Relaxed structures: Cs3RbK2Sb2

In Cs3RbK2Sb2, every Sb atom was replaced by P, As or Bi. Each began in the structure of Cs3RbK2Sb2, and the atoms and the lattice relaxed within its symmetry.

Cs3RbK2Sb2 (P3m1), relaxed in HSE06 (VASP):
{"group": "P3m1", "cell": {"a": 6.252, "c": 11.914}, "sites": [["Cs", "1a", 0, 0, 0.0009], ["Cs", "1a", 0, 0, 0.3319], ["Cs", "1b", "1/3", "2/3", 0.5043], ["K", "1c", "2/3", "1/3", 0.1613], ["K", "1c", "2/3", "1/3", 0.6756], ["Rb", "1b", "1/3", "2/3", 0.835], ["Sb", "1a", 0, 0, 0.6714], ["Sb", "1b", "1/3", "2/3", 0.1635]]}

Cs3RbK2P2 (P3m1), relaxed in PBEsol (VASP):
{"group": "P3m1", "cell": {"a": 5.738, "c": 11.045}, "sites": [["Cs", "1a", 0, 0, 0.333], ["Cs", "1a", 0, 0, 0.9996], ["Cs", "1b", "1/3", "2/3", 0.5047], ["K", "1c", "2/3", "1/3", 0.1628], ["K", "1c", "2/3", "1/3", 0.6725], ["P", "1a", 0, 0, 0.6711], ["P", "1b", "1/3", "2/3", 0.1634], ["Rb", "1b", "1/3", "2/3", 0.8368]]}

Cs3RbK2P2 (P3m1), relaxed in r2SCAN (VASP):
{"group": "P3m1", "cell": {"a": 5.807, "c": 11.282}, "sites": [["Cs", "1a", 0, 0, 0.3316], ["Cs", "1a", 0, 0, 0.9997], ["Cs", "1b", "1/3", "2/3", 0.5064], ["K", "1c", "2/3", "1/3", 0.1615], ["K", "1c", "2/3", "1/3", 0.6731], ["P", "1a", 0, 0, 0.6727], ["P", "1b", "1/3", "2/3", 0.1629], ["Rb", "1b", "1/3", "2/3", 0.836]]}

Cs3RbK2As2 (P3m1), relaxed in PBEsol (VASP):
{"group": "P3m1", "cell": {"a": 5.87, "c": 11.228}, "sites": [["As", "1a", 0, 0, 0.6709], ["As", "1b", "1/3", "2/3", 0.1637], ["Cs", "1a", 0, 0, 0.3333], ["Cs", "1a", 0, 0, 0.9999], ["Cs", "1b", "1/3", "2/3", 0.5037], ["K", "1c", "2/3", "1/3", 0.1624], ["K", "1c", "2/3", "1/3", 0.6731], ["Rb", "1b", "1/3", "2/3", 0.8367]]}

Cs3RbK2As2 (P3m1), relaxed in r2SCAN (VASP):
{"group": "P3m1", "cell": {"a": 5.933, "c": 11.445}, "sites": [["As", "1a", 0, 0, 0.6723], ["As", "1b", "1/3", "2/3", 0.1632], ["Cs", "1a", 0, 0, 0.0001], ["Cs", "1a", 0, 0, 0.3322], ["Cs", "1b", "1/3", "2/3", 0.5052], ["K", "1c", "2/3", "1/3", 0.1614], ["K", "1c", "2/3", "1/3", 0.6735], ["Rb", "1b", "1/3", "2/3", 0.8359]]}

Cs3RbK2As2 (P3m1), held on the lattice of Cs3RbK2Sb2, relaxed in HSE06 (VASP):
{"group": "P3m1", "cell": {"a": 6.252, "c": 11.915}, "sites": [["As", "1a", 0, 0, 0.6718], ["As", "1b", "1/3", "2/3", 0.1608], ["Cs", "1a", 0, 0, 0.3297], ["Cs", "1a", 0, 0, 0.9978], ["Cs", "1b", "1/3", "2/3", 0.5082], ["K", "1c", "2/3", "1/3", 0.1601], ["K", "1c", "2/3", "1/3", 0.6762], ["Rb", "1b", "1/3", "2/3", 0.8392]]}

Cs3RbK2As2 (P3m1), held on the lattice of Cs3RbK2Sb2, relaxed in PBEsol (VASP):
{"group": "P3m1", "cell": {"a": 6.154, "c": 11.681}, "sites": [["As", "1a", 0, 0, 0.6706], ["As", "1b", "1/3", "2/3", 0.1622], ["Cs", "1a", 0, 0, 0.3318], ["Cs", "1a", 0, 0, 0.9987], ["Cs", "1b", "1/3", "2/3", 0.5055], ["K", "1c", "2/3", "1/3", 0.1614], ["K", "1c", "2/3", "1/3", 0.6745], ["Rb", "1b", "1/3", "2/3", 0.8392]]}

Cs3RbK2As2 (P3m1), held on the lattice of Cs3RbK2Sb2, relaxed in r2SCAN (VASP):
{"group": "P3m1", "cell": {"a": 6.238, "c": 11.907}, "sites": [["As", "1a", 0, 0, 0.6722], ["As", "1b", "1/3", "2/3", 0.1611], ["Cs", "1a", 0, 0, 0.3302], ["Cs", "1a", 0, 0, 0.9988], ["Cs", "1b", "1/3", "2/3", 0.5076], ["K", "1c", "2/3", "1/3", 0.1599], ["K", "1c", "2/3", "1/3", 0.6754], ["Rb", "1b", "1/3", "2/3", 0.8385]]}
